Relaxed structures: Ti5WRu4

In Ti5WRu4, every Ru atom was replaced by Ni, Cu, Ir or Pt. Each began in the structure of Ti5WRu4, and the atoms and the lattice relaxed within its symmetry.

Ti5WRu4 (P4/mmm), relaxed in PBEsol (VASP):
{"group": "P4/mmm", "cell": {"a": 3.052, "c": 15.463}, "sites": [["Ru", "2h", 0.5, 0.5, 0.0983], ["Ru", "2h", 0.5, 0.5, 0.2948], ["Ti", "1a", 0, 0, 0], ["Ti", "2g", 0, 0, 0.1977], ["Ti", "2g", 0, 0, 0.3948], ["W", "1d", 0.5, 0.5, 0.5]]}

Ti5WCu4 (P4/mmm), held on the lattice of Ti5WRu4, spin-polarized, relaxed in PBEsol (VASP):
{"group": "P4/mmm", "cell": {"a": 3.052, "c": 15.463}, "sites": [["Cu", "2h", 0.5, 0.5, 0.0976], ["Cu", "2h", 0.5, 0.5, 0.2986], ["Ti", "1a", 0, 0, 0], ["Ti", "2g", 0, 0, 0.1978], ["Ti", "2g", 0, 0, 0.3994], ["W", "1d", 0.5, 0.5, 0.5]]}
